Relaxed structures: BaSrHfSnO6

A uniaxial stress strained BaSrHfSnO6 along [010]. Positive strain is tensile. Indices refer to the conventional cell of the ordered crystal (Pmmm). On the tetragonal axes of the simpler crystal in which Hf and Sn aren't told apart, [010] is of the type <100>. The atoms and the rest of the lattice relaxed, so that the only stress is the imposed one.

BaSrHfSnO6 (Pmmm), unstable to distortion according to a learned potential, relaxed in r2SCAN:
{"group": "Pmmm", "cell": {"a": 4.134, "b": 5.811, "c": 5.825}, "sites": [["Ba", "1h", 0.5, 0.5, 0.5], ["Hf", "1e", 0, 0.5, 0], ["O", "1d", 0.5, 0, 0.5], ["O", "1f", 0.5, 0.5, 0], ["O", "4u", 0, 0.2455, 0.2475], ["Sn", "1c", 0, 0, 0.5], ["Sr", "1b", 0.5, 0, 0]]}

BaSrHfSnO6 (Pmmm), unstable to distortion according to a learned potential, relaxed in r2SCAN+SOC:
{"group": "Pmmm", "cell": {"a": 4.133, "b": 5.81, "c": 5.824}, "sites": [["Ba", "1h", 0.5, 0.5, 0.5], ["Hf", "1e", 0, 0.5, 0], ["O", "1d", 0.5, 0, 0.5], ["O", "1f", 0.5, 0.5, 0], ["O", "4u", 0, 0.2455, 0.2475], ["Sn", "1c", 0, 0, 0.5], ["Sr", "1b", 0.5, 0, 0]]}

BaSrHfSnO6 (Pmmm), -1.6% uniaxial strain along [010], relaxed in r2SCAN:
{"group": "Pmmm", "cell": {"a": 4.146, "b": 5.718, "c": 5.856}, "sites": [["Ba", "1h", 0.5, 0.5, 0.5], ["Hf", "1e", 0, 0.5, 0], ["O", "1d", 0.5, 0, 0.5], ["O", "1f", 0.5, 0.5, 0], ["O", "4u", 0, 0.2453, 0.2476], ["Sn", "1c", 0, 0, 0.5], ["Sr", "1b", 0.5, 0, 0]]}

BaSrHfSnO6 (Pmmm), -1.6% uniaxial strain along [010], relaxed in PBE:
{"group": "Pmmm", "cell": {"a": 4.186, "b": 5.768, "c": 5.908}, "sites": [["Ba", "1h", 0.5, 0.5, 0.5], ["Hf", "1e", 0, 0.5, 0], ["O", "1d", 0.5, 0, 0.5], ["O", "1f", 0.5, 0.5, 0], ["O", "4u", 0, 0.2461, 0.2472], ["Sn", "1c", 0, 0, 0.5], ["Sr", "1b", 0.5, 0, 0]]}

BaSrHfSnO6 (Pmmm), -1.6% uniaxial strain along [010], relaxed in r2SCAN+SOC:
{"group": "Pmmm", "cell": {"a": 4.146, "b": 5.717, "c": 5.855}, "sites": [["Ba", "1h", 0.5, 0.5, 0.5], ["Hf", "1e", 0, 0.5, 0], ["O", "1d", 0.5, 0, 0.5], ["O", "1f", 0.5, 0.5, 0], ["O", "4u", 0, 0.2454, 0.2476], ["Sn", "1c", 0, 0, 0.5], ["Sr", "1b", 0.5, 0, 0]]}

BaSrHfSnO6 (Pmmm), -0.8% uniaxial strain along [010], relaxed in r2SCAN:
{"group": "Pmmm", "cell": {"a": 4.14, "b": 5.765, "c": 5.84}, "sites": [["Ba", "1h", 0.5, 0.5, 0.5], ["Hf", "1e", 0, 0.5, 0], ["O", "1d", 0.5, 0, 0.5], ["O", "1f", 0.5, 0.5, 0], ["O", "4u", 0, 0.2454, 0.2476], ["Sn", "1c", 0, 0, 0.5], ["Sr", "1b", 0.5, 0, 0]]}

BaSrHfSnO6 (Pmmm), -0.8% uniaxial strain along [010], relaxed in PBE:
{"group": "Pmmm", "cell": {"a": 4.18, "b": 5.815, "c": 5.892}, "sites": [["Ba", "1h", 0.5, 0.5, 0.5], ["Hf", "1e", 0, 0.5, 0], ["O", "1d", 0.5, 0, 0.5], ["O", "1f", 0.5, 0.5, 0], ["O", "4u", 0, 0.2462, 0.2472], ["Sn", "1c", 0, 0, 0.5], ["Sr", "1b", 0.5, 0, 0]]}

BaSrHfSnO6 (Pmmm), -0.8% uniaxial strain along [010], relaxed in r2SCAN+SOC:
{"group": "Pmmm", "cell": {"a": 4.139, "b": 5.763, "c": 5.839}, "sites": [["Ba", "1h", 0.5, 0.5, 0.5], ["Hf", "1e", 0, 0.5, 0], ["O", "1d", 0.5, 0, 0.5], ["O", "1f", 0.5, 0.5, 0], ["O", "4u", 0, 0.2454, 0.2475], ["Sn", "1c", 0, 0, 0.5], ["Sr", "1b", 0.5, 0, 0]]}

BaSrHfSnO6 (Pmmm), +0.8% uniaxial strain along [010], relaxed in r2SCAN:
{"group": "Pmmm", "cell": {"a": 4.128, "b": 5.811, "c": 5.858}, "sites": [["Ba", "1g", 0, 0.5, 0.5], ["Hf", "1d", 0.5, 0, 0.5], ["O", "1c", 0, 0, 0.5], ["O", "1e", 0, 0.5, 0], ["O", "4v", 0.5, 0.2475, 0.2455], ["Sn", "1f", 0.5, 0.5, 0], ["Sr", "1a", 0, 0, 0]]}

BaSrHfSnO6 (Pmmm), +0.8% uniaxial strain along [010], relaxed in PBE:
{"group": "Pmmm", "cell": {"a": 4.168, "b": 5.863, "c": 5.908}, "sites": [["Ba", "1g", 0, 0.5, 0.5], ["Hf", "1d", 0.5, 0, 0.5], ["O", "1c", 0, 0, 0.5], ["O", "1e", 0, 0.5, 0], ["O", "4v", 0.5, 0.2471, 0.2464], ["Sn", "1f", 0.5, 0.5, 0], ["Sr", "1a", 0, 0, 0]]}

BaSrHfSnO6 (Pmmm), +0.8% uniaxial strain along [010], relaxed in r2SCAN+SOC:
{"group": "Pmmm", "cell": {"a": 4.127, "b": 5.81, "c": 5.856}, "sites": [["Ba", "1g", 0, 0.5, 0.5], ["Hf", "1d", 0.5, 0, 0.5], ["O", "1c", 0, 0, 0.5], ["O", "1e", 0, 0.5, 0], ["O", "4v", 0.5, 0.2475, 0.2456], ["Sn", "1f", 0.5, 0.5, 0], ["Sr", "1a", 0, 0, 0]]}

BaSrHfSnO6 (Pmmm), +1.6% uniaxial strain along [010], relaxed in r2SCAN (doubtful):
{"group": "Pmmm", "cell": {"a": 4.122, "b": 5.797, "c": 5.904}, "sites": [["Ba", "1g", 0, 0.5, 0.5], ["Hf", "1d", 0.5, 0, 0.5], ["O", "1c", 0, 0, 0.5], ["O", "1e", 0, 0.5, 0], ["O", "4v", 0.5, 0.2475, 0.2456], ["Sn", "1f", 0.5, 0.5, 0], ["Sr", "1a", 0, 0, 0]]}

BaSrHfSnO6 (Pmmm), +1.6% uniaxial strain along [010], relaxed in PBE:
{"group": "Pmmm", "cell": {"a": 4.162, "b": 5.849, "c": 5.955}, "sites": [["Ba", "1g", 0, 0.5, 0.5], ["Hf", "1d", 0.5, 0, 0.5], ["O", "1c", 0, 0, 0.5], ["O", "1e", 0, 0.5, 0], ["O", "4v", 0.5, 0.2471, 0.2465], ["Sn", "1f", 0.5, 0.5, 0], ["Sr", "1a", 0, 0, 0]]}

BaSrHfSnO6 (Pmmm), +1.6% uniaxial strain along [010], relaxed in r2SCAN+SOC:
{"group": "Pmmm", "cell": {"a": 4.121, "b": 5.796, "c": 5.903}, "sites": [["Ba", "1g", 0, 0.5, 0.5], ["Hf", "1d", 0.5, 0, 0.5], ["O", "1c", 0, 0, 0.5], ["O", "1e", 0, 0.5, 0], ["O", "4v", 0.5, 0.2474, 0.2456], ["Sn", "1f", 0.5, 0.5, 0], ["Sr", "1a", 0, 0, 0]]}

BaSrHfSnO6 (Pmmm), +1.6% uniaxial strain along [010], other dimensions held, relaxed in r2SCAN:
{"group": "Pmmm", "cell": {"a": 4.134, "b": 5.825, "c": 5.904}, "sites": [["Ba", "1g", 0, 0.5, 0.5], ["Hf", "1d", 0.5, 0, 0.5], ["O", "1c", 0, 0, 0.5], ["O", "1e", 0, 0.5, 0], ["O", "4v", 0.5, 0.2475, 0.2457], ["Sn", "1f", 0.5, 0.5, 0], ["Sr", "1a", 0, 0, 0]]}

BaSrHfSnO6 (Pmmm), +1.6% uniaxial strain along [010], other dimensions held, relaxed in PBE:
{"group": "Pmmm", "cell": {"a": 4.174, "b": 5.877, "c": 5.955}, "sites": [["Ba", "1g", 0, 0.5, 0.5], ["Hf", "1d", 0.5, 0, 0.5], ["O", "1c", 0, 0, 0.5], ["O", "1e", 0, 0.5, 0], ["O", "4v", 0.5, 0.2471, 0.2466], ["Sn", "1f", 0.5, 0.5, 0], ["Sr", "1a", 0, 0, 0]]}

BaSrHfSnO6 (Pmmm), +1.6% uniaxial strain along [010], other dimensions held, relaxed in r2SCAN+SOC:
{"group": "Pmmm", "cell": {"a": 4.133, "b": 5.824, "c": 5.903}, "sites": [["Ba", "1g", 0, 0.5, 0.5], ["Hf", "1d", 0.5, 0, 0.5], ["O", "1c", 0, 0, 0.5], ["O", "1e", 0, 0.5, 0], ["O", "4v", 0.5, 0.2475, 0.2457], ["Sn", "1f", 0.5, 0.5, 0], ["Sr", "1a", 0, 0, 0]]}
